Monoclinic Ca2Co3PdGe2P2 from first principles

This crystal was modelled from CaRh2GeP (I4mm) by replacing 25% of the Rh by Pd in an ordered pattern, then replacing Rh by Co.

The geometry is from r2SCAN (VASP, 500 eV cutoff) under symmetry constraints. Values from PBEsol (VASP) and the machine-learned potential PET-OMat-S follow a separate relaxation.

Computing times, on virtual CPUs of a shared Intel Xeon server
Method | k-points | One run
r2SCAN (VASP) | 7×6×7 | not given
r2SCAN (GPAW) | 7×6×7 | 23 min on 8 CPUs
PBEsol (VASP) | 7×6×7 | not given
PET-OMat-S | n/a | under 1 s on 1 CPU
PBEsol+DMFT (w2dynamics) | 8×6×8 | not given
One run is the wall time to compute the 10-atom cell from scratch, at fixed geometry with those k-points, plus any analysis of its bands, orbitals and charges, which differs between methods. DMFT's k-points and times are for primitive cells, which can have fewer atoms, and one run covers its bands and all the iterations of its loop.

r2SCAN tends to overstate a metal's moments. The formation energy's elemental references include orthorhombic P. The density of states is a broadened average over interpolated bands, and can be 20% or more from the value at the Fermi level itself. The spins were started parallel, and another order may lie lower.

data_Ca2Co3PdGe2P2
_symmetry_space_group_name_H-M 'C2'
_symmetry_Int_Tables_number 5
_cell_length_a 5.66
_cell_length_b 9.837
_cell_length_c 5.661
_cell_angle_alpha 90
_cell_angle_beta 90.47
_cell_angle_gamma 90
loop_
_atom_site_label
_atom_site_fract_x
_atom_site_fract_y
_atom_site_fract_z
P1 0.2641 0.1185 0.7345
Ca1 0.254 0.2501 0.2455
Ge1 0.2371 0.3776 0.7356
Pd1 0 0.0085 0
Co1 0 0.5094 0.5
Co2 0 0.5087 0
Co3 0 0.0098 0.5

At 0 K, PET-OMat-S finds no imaginary vibration in a supercell of 80 atoms.

Formation energy (eV/atom): r2SCAN gives −0.694, PBEsol gives −0.743, PET-OMat-S gives −0.678
Spin moment per atom (μB): r2SCAN gives 0.26, PBEsol gives 0.17
Volume per atom (Å³): r2SCAN gives 15.76, PBEsol gives 15.31, PET-OMat-S gives 15.96
Bulk modulus (GPa): PET-OMat-S gives 93
Density of states at E_F (states/eV per atom): r2SCAN gives 0.42, PBEsol gives 0.60

It has no band gap in r2SCAN, and the states at the Fermi level are mainly Co d. Dynamical mean-field theory (PBEsol+DMFT in w2dynamics; U = 7.3 eV and J = 0.88 eV on Co d; U = 5.1 eV and J = 0.7 eV on Pd d; a static U of 2 eV on P p) describes the paramagnet at 600 K. Such results depend on U and J, and some true Mott insulators stay metals. The paramagnet is a Fermi liquid. It has a mass enhancement of 1.6 and no large unscreened d moment.